Relaxed structures: In2Ga3P2As3

A uniaxial stress strained In2Ga3P2As3 along [001]. Positive strain is tensile. Indices refer to the conventional cell of the ordered crystal (Imm2). On the tetragonal axes of the simpler crystal in which P and As aren't told apart, [001] is of the type <001>. The atoms and the rest of the lattice relaxed, so that the only stress is the imposed one.

In2Ga3P2As3 (Imm2), -1.5% uniaxial strain along [001], relaxed in PBEsol (VASP):
{"group": "Imm2", "cell": {"a": 4.063, "b": 4.084, "c": 28.417}, "sites": [["As", "2a", 0, 0, 0.3515], ["As", "2a", 0, 0, 0.5535], ["As", "2a", 0, 0, 0.7551], ["Ga", "2b", 0, 0.5, 0.3998], ["Ga", "2b", 0, 0.5, 0.6013], ["Ga", "2b", 0, 0.5, 0.8029], ["In", "2b", 0, 0.5, 0.1985], ["In", "2b", 0, 0.5, 0.997], ["P", "2a", 0, 0, 0.1459], ["P", "2a", 0, 0, 0.9444]]}

In2Ga3P2As3 (Imm2), -3% uniaxial strain along [001], relaxed in PBEsol (VASP):
{"group": "Imm2", "cell": {"a": 4.085, "b": 4.106, "c": 27.984}, "sites": [["As", "2b", 0, 0.5, 0.3516], ["As", "2b", 0, 0.5, 0.5535], ["As", "2b", 0, 0.5, 0.7552], ["Ga", "2a", 0, 0, 0.3998], ["Ga", "2a", 0, 0, 0.6013], ["Ga", "2a", 0, 0, 0.803], ["In", "2a", 0, 0, 0.1985], ["In", "2a", 0, 0, 0.9969], ["P", "2b", 0, 0.5, 0.1459], ["P", "2b", 0, 0.5, 0.9444]]}

In2Ga3P2As3 (Imm2), -4.5% uniaxial strain along [001], relaxed in PBEsol (VASP):
{"group": "Imm2", "cell": {"a": 4.108, "b": 4.13, "c": 27.552}, "sites": [["As", "2b", 0, 0.5, 0.3516], ["As", "2b", 0, 0.5, 0.5536], ["As", "2b", 0, 0.5, 0.7552], ["Ga", "2a", 0, 0, 0.3998], ["Ga", "2a", 0, 0, 0.6013], ["Ga", "2a", 0, 0, 0.803], ["In", "2a", 0, 0, 0.1984], ["In", "2a", 0, 0, 0.9969], ["P", "2b", 0, 0.5, 0.1458], ["P", "2b", 0, 0.5, 0.9443]]}

In2Ga3P2As3 (Imm2), -4.5% uniaxial strain along [001], other dimensions held, relaxed in PBEsol (VASP):
{"group": "Imm2", "cell": {"a": 4.043, "b": 4.064, "c": 27.552}, "sites": [["As", "2b", 0, 0.5, 0.3516], ["As", "2b", 0, 0.5, 0.5536], ["As", "2b", 0, 0.5, 0.7553], ["Ga", "2a", 0, 0, 0.3998], ["Ga", "2a", 0, 0, 0.6013], ["Ga", "2a", 0, 0, 0.803], ["In", "2a", 0, 0, 0.1984], ["In", "2a", 0, 0, 0.9969], ["P", "2b", 0, 0.5, 0.1458], ["P", "2b", 0, 0.5, 0.9442]]}
